Relaxed structures: Sc3RuGa3Ge2

In Sc3RuGa3Ge2, one Sc atom in 9 was replaced by Ti, Lu or W. All runs used one cell of 27 atoms, in which the atoms and the lattice relaxed.

Sc3RuGa3Ge2 (P31m), relaxed in r2SCAN+SOC:
{"group": "P31m", "cell": {"a": 6.665, "c": 4.061}, "sites": [["Ga", "3c", 0, 0.2374, 0.5], ["Ge", "2b", "1/3", "2/3", 0.5], ["Ru", "1a", 0, 0, 0.9999], ["Sc", "3c", 0, 0.5848, 0.0001]]}

Sc3RuGa3Ge2 (P31m), relaxed in HSE06:
{"group": "P31m", "cell": {"a": 6.676, "c": 4.056}, "sites": [["Ga", "3c", 0, 0.7629, 0.5001], ["Ge", "2b", "1/3", "2/3", 0.4999], ["Ru", "1a", 0, 0, 0.0003], ["Sc", "3c", 0, 0.4137, 0.9999]]}

Sc3RuGa3Ge2 (P31m), relaxed in HSEsol:
{"group": "P31m", "cell": {"a": 6.607, "c": 4.026}, "sites": [["Ga", "3c", 0, 0.7626, 0.5001], ["Ge", "2b", "1/3", "2/3", 0.4999], ["Ru", "1a", 0, 0, 0.0002], ["Sc", "3c", 0, 0.4154, 0.9999]]}

Ti substituting for Sc in Sc3RuGa3Ge2 (P31m), 1 in 9, relaxed in r2SCAN:
27
Lattice="3.3271 -5.7292 -4.0496 -6.6586 0 -4.0533 3.3271 5.7292 -4.0496" pbc="T T T"
Ga 0.802 -1.372 -10.148
Ga -1.561 0 -10.129
Ga 0.802 1.372 -10.148
Sc -1.387 -2.38 -8.113
Ru 0.134 0 -8.098
Ti 2.672 0 -8.095
Sc -1.387 2.38 -8.113
Ge -3.328 -1.906 -6.086
Ge 3.32 -1.869 -6.103
Ga -1.571 0 -6.102
Ge -3.328 1.906 -6.086
Ge 3.32 1.869 -6.103
Ge -0.014 -3.85 -6.041
Ga 0.788 -1.378 -6.041
Ga 0.788 1.378 -6.041
Ge -0.014 3.85 -6.041
Sc 1.94 -3.367 -4.051
Ru -6.625 0 -4.055
Sc 2.735 0 -4.06
Sc 1.94 3.367 -4.051
Sc -1.405 -2.385 -4.041
Sc -3.889 0 -4.048
Ru -0.022 0 -4.05
Sc -1.405 2.385 -4.041
Ga 0.785 -1.372 -2.038
Ga -1.589 0 -1.995
Ga 0.785 1.372 -2.038

Ti substituting for Sc in Sc3RuGa3Ge2 (P31m), 1 in 9, relaxed in PBEsol:
27
Lattice="3.3057 -5.6903 -4.0184 -6.6172 0 -4.0231 3.3057 5.6903 -4.0184" pbc="T T T"
Ga 0.799 -1.369 -10.071
Ga 0.799 1.369 -10.071
Ga -1.555 0 -10.049
Sc -1.384 -2.372 -8.052
Sc -1.384 2.372 -8.052
Ru 0.133 0 -8.037
Ti 2.673 0 -8.032
Ge 3.298 -1.856 -6.056
Ga -1.566 0 -6.062
Ge 3.298 1.856 -6.056
Ge -0.015 -3.824 -5.994
Ge -3.31 -1.891 -6.041
Ga 0.785 -1.374 -5.994
Ga 0.785 1.374 -5.994
Ge -3.31 1.891 -6.041
Ge -0.015 3.824 -5.994
Sc 1.923 -3.336 -4.021
Sc -1.405 -2.378 -4.01
Ru -6.58 0 -4.025
Sc -3.853 0 -4.018
Ru -0.027 0 -4.018
Sc 2.725 0 -4.028
Sc -1.405 2.378 -4.01
Sc 1.923 3.336 -4.021
Ga 0.782 -1.37 -2.024
Ga -1.584 0 -1.976
Ga 0.782 1.37 -2.024

Ti substituting for Sc in Sc3RuGa3Ge2 (P31m), 1 in 9, relaxed in HSE06:
27
Lattice="3.3303 -5.7344 -4.045 -6.6645 0 -4.0483 3.3303 5.7344 -4.045" pbc="T T T"
Ga 0.804 -1.37 -10.136
Ga -1.561 0 -10.122
Ga 0.804 1.37 -10.136
Sc -1.384 -2.377 -8.104
Ru 0.134 0 -8.089
Ti 2.661 0 -8.086
Sc -1.384 2.377 -8.104
Ge -3.33 -1.908 -6.08
Ge 3.322 -1.87 -6.1
Ga -1.571 0 -6.093
Ge -3.33 1.908 -6.08
Ge 3.322 1.87 -6.1
Ge -0.014 -3.854 -6.03
Ga 0.788 -1.376 -6.034
Ga 0.788 1.376 -6.034
Ge -0.014 3.854 -6.03
Sc 2.732 0 -4.059
Sc 1.947 -3.375 -4.046
Sc -1.404 -2.377 -4.036
Ru -6.629 0 -4.05
Sc -3.9 0 -4.04
Ru -0.021 0 -4.045
Sc -1.404 2.377 -4.036
Sc 1.947 3.375 -4.046
Ga 0.786 -1.371 -2.036
Ga -1.588 0 -1.99
Ga 0.786 1.371 -2.036

Lu substituting for Sc in Sc3RuGa3Ge2 (P31m), 1 in 9, relaxed in r2SCAN:
27
Lattice="3.3377 -5.7969 -4.0709 -6.6755 0 -4.0709 3.3377 5.7969 -4.0709" pbc="T T T"
Ga 0.779 -1.377 -10.179
Ga -1.587 0 -10.17
Ga 0.779 1.377 -10.179
Sc -1.384 -2.403 -8.139
Ru -0.045 0 -8.141
Lu 2.795 0 -8.146
Ru 6.657 0 -8.141
Sc -1.384 2.403 -8.139
Ge 0.005 -3.848 -6.128
Ge 3.34 -1.955 -6.09
Ge -3.339 -1.931 -6.102
Ga 0.787 -1.373 -6.109
Ga -1.59 0 -6.096
Ga 0.787 1.373 -6.109
Ge -3.339 1.931 -6.102
Ge 3.34 1.955 -6.09
Ge 0.005 3.848 -6.128
Sc 1.96 -3.383 -4.068
Sc -1.375 -2.395 -4.078
Sc -3.912 0 -4.068
Ru 0.008 0 -4.071
Sc 2.781 0 -4.072
Sc -1.375 2.395 -4.078
Sc 1.96 3.383 -4.068
Ga -1.573 0 -2.052
Ga 0.797 -1.368 -2.03
Ga 0.797 1.368 -2.03

Lu substituting for Sc in Sc3RuGa3Ge2 (P31m), 1 in 9, relaxed in PBEsol:
27
Lattice="3.3109 -5.7524 -4.0458 -6.6219 0 -4.0459 3.3109 5.7524 -4.0458" pbc="T T T"
Ga 0.776 -1.372 -10.117
Ga -1.582 0 -10.109
Ga 0.776 1.372 -10.117
Sc -1.38 -2.399 -8.089
Ru -0.044 0 -8.091
Lu 2.782 0 -8.095
Ru 6.603 0 -8.091
Sc -1.38 2.399 -8.089
Ge 0.005 -3.818 -6.09
Ge -3.311 -1.917 -6.064
Ge 3.314 -1.94 -6.052
Ga 0.784 -1.368 -6.072
Ga -1.583 0 -6.057
Ga 0.784 1.368 -6.072
Ge -3.311 1.917 -6.064
Ge 3.314 1.94 -6.052
Ge 0.005 3.818 -6.09
Sc -1.371 -2.39 -4.053
Sc -1.371 2.39 -4.053
Sc 1.935 -3.344 -4.042
Sc -3.864 0 -4.042
Ru 0.01 0 -4.047
Sc 2.776 0 -4.047
Sc 1.935 3.344 -4.042
Ga 0.793 -1.362 -2.017
Ga -1.568 0 -2.041
Ga 0.793 1.362 -2.017

Lu substituting for Sc in Sc3RuGa3Ge2 (P31m), 1 in 9, relaxed in HSE06:
27
Lattice="3.3434 -5.8074 -4.0687 -6.6869 0 -4.0688 3.3434 5.8074 -4.0687" pbc="T T T"
Ga 0.779 -1.379 -10.174
Ga -1.587 0 -10.163
Ga 0.779 1.379 -10.174
Sc -1.381 -2.398 -8.135
Ru -0.047 0 -8.136
Lu 2.793 0 -8.142
Ru 6.668 0 -8.136
Sc -1.381 2.398 -8.135
Ge 0.005 -3.853 -6.128
Ge 3.346 -1.96 -6.085
Ge -3.345 -1.934 -6.099
Ga 0.786 -1.373 -6.105
Ga -1.591 0 -6.093
Ga 0.786 1.373 -6.105
Ge -3.345 1.934 -6.099
Ge 3.346 1.96 -6.085
Ge 0.005 3.853 -6.128
Sc 1.968 -3.398 -4.066
Sc -1.372 -2.391 -4.076
Sc -3.929 0 -4.066
Ru 0.007 0 -4.068
Sc 2.776 0 -4.07
Sc -1.372 2.391 -4.076
Sc 1.968 3.398 -4.066
Ga -1.572 0 -2.052
Ga 0.797 -1.368 -2.028
Ga 0.797 1.368 -2.028

W substituting for Sc in Sc3RuGa3Ge2 (P31m), 1 in 9, relaxed in r2SCAN:
27
Lattice="3.353 -5.6875 -4.0282 -6.7143 0 -4.0351 3.353 5.6875 -4.0282" pbc="T T T"
Ga 0.815 -1.374 -10.115
Ga -1.543 0 -10.065
Ga 0.815 1.374 -10.115
Sc -1.41 -2.339 -8.086
W 2.656 0 -8.11
Sc -1.41 2.339 -8.086
Ru 0.189 0 -8.037
Ge -3.355 -1.894 -6.058
Ge 3.336 -1.804 -6.107
Ga -1.578 0 -6.067
Ge 3.336 1.804 -6.107
Ge -3.355 1.894 -6.058
Ge -0.024 -3.847 -6.007
Ga 0.783 -1.391 -5.962
Ga 0.783 1.391 -5.962
Ge -0.024 3.847 -6.007
Sc 1.958 -3.362 -4.03
Sc -1.42 -2.367 -4.014
Ru -6.65 0 -4.036
Sc -3.952 0 -4.011
Ru -0.024 0 -4.02
Sc 2.726 0 -4.029
Sc -1.42 2.367 -4.014
Sc 1.958 3.362 -4.03
Ga 0.788 -1.389 -2.038
Ga -1.58 0 -1.972
Ga 0.788 1.389 -2.038

W substituting for Sc in Sc3RuGa3Ge2 (P31m), 1 in 9, relaxed in PBEsol:
27
Lattice="3.3329 -5.655 -3.9923 -6.6761 0 -4.0009 3.3329 5.655 -3.9923" pbc="T T T"
Ga 0.81 -1.374 -10.026
Ga -1.537 0 -9.974
Ga 0.81 1.374 -10.026
Sc -1.406 -2.334 -8.016
Ru 0.193 0 -7.967
W 2.674 0 -8.034
Sc -1.406 2.334 -8.016
Ge 3.315 -1.795 -6.053
Ge 3.315 1.795 -6.053
Ge -0.028 -3.822 -5.95
Ge -3.341 -1.879 -6.007
Ga -1.576 0 -6.026
Ge -3.341 1.879 -6.007
Ge -0.028 3.822 -5.95
Ga 0.781 -1.387 -5.908
Ga 0.781 1.387 -5.908
Sc 1.943 -3.336 -3.996
Sc -1.429 -2.358 -3.977
Ru -6.606 0 -4.004
Sc -3.916 0 -3.98
Ru -0.037 0 -3.984
Sc 2.716 0 -3.993
Sc -1.429 2.358 -3.977
Sc 1.943 3.336 -3.996
Ga 0.788 -1.386 -2.022
Ga 0.788 1.386 -2.022
Ga -1.581 0 -1.947

W substituting for Sc in Sc3RuGa3Ge2 (P31m), 1 in 9, relaxed in r2SCAN+SOC:
27
Lattice="3.3532 -5.6884 -4.028 -6.7144 0 -4.0346 3.3532 5.6884 -4.028" pbc="T T T"
Ga 0.815 -1.374 -10.112
Ga -1.544 0 -10.067
Ga 0.815 1.374 -10.112
Sc -1.411 -2.341 -8.086
W 2.658 0 -8.107
Sc -1.411 2.341 -8.086
Ru 0.182 0 -8.037
Ge -3.355 -1.895 -6.058
Ge 3.336 -1.806 -6.105
Ga -1.579 0 -6.066
Ge 3.336 1.806 -6.105
Ge -3.355 1.895 -6.058
Ge -0.023 -3.847 -6.006
Ga 0.783 -1.39 -5.963
Ga 0.783 1.39 -5.963
Ge -0.023 3.847 -6.006
Sc 1.957 -3.363 -4.03
Sc -1.421 -2.368 -4.013
Ru -6.648 0 -4.036
Sc -3.949 0 -4.012
Ru -0.023 0 -4.02
Sc 2.728 0 -4.029
Sc -1.421 2.368 -4.013
Sc 1.957 3.363 -4.03
Ga 0.789 -1.389 -2.038
Ga -1.58 0 -1.971
Ga 0.789 1.389 -2.038

W substituting for Sc in Sc3RuGa3Ge2 (P31m), 1 in 9, relaxed in HSE06:
27
Lattice="3.3573 -5.6935 -4.0244 -6.7226 0 -4.0309 3.3573 5.6935 -4.0244" pbc="T T T"
Ga 0.816 -1.371 -10.102
Ga -1.548 0 -10.064
Ga 0.816 1.371 -10.102
Sc -1.408 -2.335 -8.076
W 2.621 0 -8.096
Sc -1.408 2.335 -8.076
Ru 0.169 0 -8.03
Ge -3.358 -1.898 -6.052
Ge 3.339 -1.809 -6.105
Ga -1.58 0 -6.055
Ge 3.339 1.809 -6.105
Ge -3.358 1.898 -6.052
Ge -0.022 -3.851 -5.996
Ga 0.785 -1.389 -5.959
Ga 0.785 1.389 -5.959
Ge -0.022 3.851 -5.996
Sc 1.969 -3.368 -4.025
Sc -1.409 -2.357 -4.013
Ru -6.658 0 -4.031
Sc -3.963 0 -3.998
Ru -0.017 0 -4.017
Sc 2.726 0 -4.035
Sc -1.409 2.357 -4.013
Sc 1.969 3.368 -4.025
Ga 0.789 -1.389 -2.037
Ga -1.576 0 -1.969
Ga 0.789 1.389 -2.037

W substituting for Sc in Sc3RuGa3Ge2 (P31m), 1 in 9, relaxed in HSEsol:
27
Lattice="3.3243 -5.6404 -3.9915 -6.6574 0 -3.9987 3.3243 5.6404 -3.9915" pbc="T T T"
Ga 0.808 -1.361 -10.02
Ga -1.535 0 -9.982
Ga 0.808 1.361 -10.02
Sc -1.398 -2.319 -8.011
Ru 0.169 0 -7.966
W 2.611 0 -8.03
Sc -1.398 2.319 -8.011
Ge 3.307 -1.794 -6.053
Ge 3.307 1.794 -6.053
Ge -3.326 -1.879 -6.003
Ga -1.568 0 -6.008
Ge -3.326 1.879 -6.003
Ge -0.022 -3.812 -5.95
Ga 0.779 -1.377 -5.911
Ga 0.779 1.377 -5.911
Ge -0.022 3.812 -5.95
Sc 1.945 -3.331 -3.992
Sc -1.401 -2.34 -3.98
Ru -6.591 0 -3.999
Sc -3.918 0 -3.966
Ru -0.02 0 -3.984
Sc 2.705 0 -4.001
Sc -1.401 2.34 -3.98
Sc 1.945 3.331 -3.992
Ga 0.783 -1.378 -2.021
Ga -1.565 0 -1.951
Ga 0.783 1.378 -2.021
